Crystal record: Ti3InZn2 (P4/mmm)

Ti3InZn2 was derived from Ti3InAl2 (P4/mmm) by replacing Al by Zn.

Structure relaxed by r2SCAN in our DFT code. Relaxed separately: PBEsol (our DFT code).

Computing times, on virtual CPUs of a shared AMD EPYC server
Method | k-points | One run
r2SCAN (our DFT code) | 13×13×3 | 32 s on 1 CPU
PBEsol (our DFT code) | 13×13×3 | 18 s on 1 CPU
rSCAN (GPAW) | 13×13×3 | not given
HSE06 (our DFT code) | 11×11×3 | 32 s on 4 CPUs
HISS (our DFT code) | 11×11×3 | 34 s on 4 CPUs
One run is the wall time to compute the 6-atom cell from scratch, at fixed geometry with those k-points, plus any analysis of its bands, orbitals and charges, which differs between methods.

The plasma energy is the unscreened one, from the bands' slopes on the Fermi surface, which was sampled on a fine grid of its own, and not on the k-mesh. It is not the plasmon's energy, which is shifted by transitions between bands. Among metals that have been measured, Drude fits to optical data mostly come within 10% of such values for simple and noble metals. They are up to about 40% lower for transition metals and their compounds, and lower still for strongly correlated ones. The mean over directions is a root mean square. The resistivity is only the part that phonons cause in a perfect, ordered crystal, by the Boltzmann equation with harmonic phonons and no thermal expansion. In tests, half of 74 compounds measured 1.1 to 2 times r2SCAN's value, or 1.2 to 2.1 times PBEsol's, in part from their defects. A quarter measured more, carbides often several times as much, and a few about a third less than was computed. The mean over directions is the inverse of the mean conductivity, and is near a polycrystal's value.

Tetragonal, P4/mmm (No. 123), with a = 2.880 Å, c = 11.889 Å
Zn 2h (1/2, 1/2, 0.1569)
Ti 1a (0, 0, 0), 2g (0, 0, 0.3107)
In 1d (1/2, 1/2, 1/2)

At 0 K, r2SCAN finds no imaginary vibration in a supercell of 300 atoms.

Method | Formation energy (eV/atom) | Volume per atom (Å³) | Resistivity from phonons at 300 K (mean over directions), in μΩ cm | Drude plasma energy (mean over directions), in eV
r2SCAN | −0.224 | 16.44 | 35.2 | 3.77
PBEsol | −0.213 | 16.04 | 27.5 | 3.87

It has no band gap in r2SCAN, and the states at the Fermi level are mainly Ti d. It has none in HSE06 or HISS either.